Relaxed structures: TaSnSSe3

One point defect at a time was put into TaSnSSe3: Sn-on-S antisite; Sn-on-Ta antisite. The perfect cell has 24 atoms. Its lattice was held, and the atoms relaxed.

A neutral Sn-on-S antisite in TaSnSSe3 (P3m1), 24-atom cell, relaxed in r2SCAN+D3(BJ) (VASP):
{"group": "P3m1", "cell": {"a": 7.263, "c": 12.3}, "sites": [["S", "3d", 0.5031, 0.0062, 0.6267], ["Se", "1a", 0, 0, 0.1186], ["Se", "1b", "1/3", "2/3", 0.3537], ["Se", "1b", "1/3", "2/3", 0.8537], ["Se", "3d", 0.0149, 0.5074, 0.127], ["Se", "3d", 0.3234, 0.1617, 0.3916], ["Se", "3d", 0.3395, 0.1698, 0.8468], ["Sn", "1a", 0, 0, 0.7099], ["Sn", "1c", "2/3", "1/3", 0.0143], ["Sn", "3d", 0.1669, 0.3339, 0.9856], ["Ta", "1c", "2/3", "1/3", 0.4998], ["Ta", "3d", 0.2005, 0.4011, 0.5056]]}

A neutral Sn-on-S antisite in TaSnSSe3 (P3m1), 24-atom cell, relaxed in rev-vdW-DF2 (VASP):
{"group": "P3m1", "cell": {"a": 7.277, "c": 12.226}, "sites": [["S", "3d", 0.5031, 0.0062, 0.6283], ["Se", "1a", 0, 0, 0.123], ["Se", "1b", "1/3", "2/3", 0.3534], ["Se", "1b", "1/3", "2/3", 0.8504], ["Se", "3d", 0.0154, 0.5077, 0.1316], ["Se", "3d", 0.3225, 0.1613, 0.3888], ["Se", "3d", 0.3431, 0.1716, 0.8437], ["Sn", "1a", 0, 0, 0.7028], ["Sn", "1c", "2/3", "1/3", 0.0164], ["Sn", "3d", 0.1667, 0.3334, 0.9857], ["Ta", "1c", "2/3", "1/3", 0.5011], ["Ta", "3d", 0.1981, 0.3963, 0.5062]]}

A neutral Sn-on-Ta antisite in TaSnSSe3 (P3m1), 24-atom cell, relaxed in r2SCAN+D3(BJ) (VASP):
{"group": "P3m1", "cell": {"a": 7.263, "c": 12.3}, "sites": [["S", "1b", "1/3", "2/3", 0.6203], ["S", "3d", 0.3542, 0.1771, 0.621], ["Se", "1b", "1/3", "2/3", 0.1296], ["Se", "1c", "2/3", "1/3", 0.3779], ["Se", "1c", "2/3", "1/3", 0.8637], ["Se", "3d", 0.1666, 0.3332, 0.8634], ["Se", "3d", 0.1753, 0.3506, 0.3809], ["Se", "3d", 0.3329, 0.1665, 0.1296], ["Sn", "1a", 0, 0, 0.5088], ["Sn", "1a", 0, 0, 0.9962], ["Sn", "3d", 0.5001, 0.0001, 0.9965], ["Ta", "3d", 0.5013, 0.0026, 0.5097]]}

A neutral Sn-on-Ta antisite in TaSnSSe3 (P3m1), 24-atom cell, relaxed in rev-vdW-DF2 (VASP):
{"group": "P3m1", "cell": {"a": 7.277, "c": 12.226}, "sites": [["S", "1b", "1/3", "2/3", 0.6217], ["S", "3d", 0.3576, 0.1788, 0.6234], ["Se", "1b", "1/3", "2/3", 0.1337], ["Se", "1c", "2/3", "1/3", 0.3752], ["Se", "1c", "2/3", "1/3", 0.8604], ["Se", "3d", 0.1667, 0.3333, 0.86], ["Se", "3d", 0.1762, 0.3525, 0.3779], ["Se", "3d", 0.3327, 0.1664, 0.1335], ["Sn", "1a", 0, 0, 0.5096], ["Sn", "1a", 0, 0, 0.9963], ["Sn", "3d", 0.5001, 0.0001, 0.9967], ["Ta", "3d", 0.5013, 0.0027, 0.5095]]}
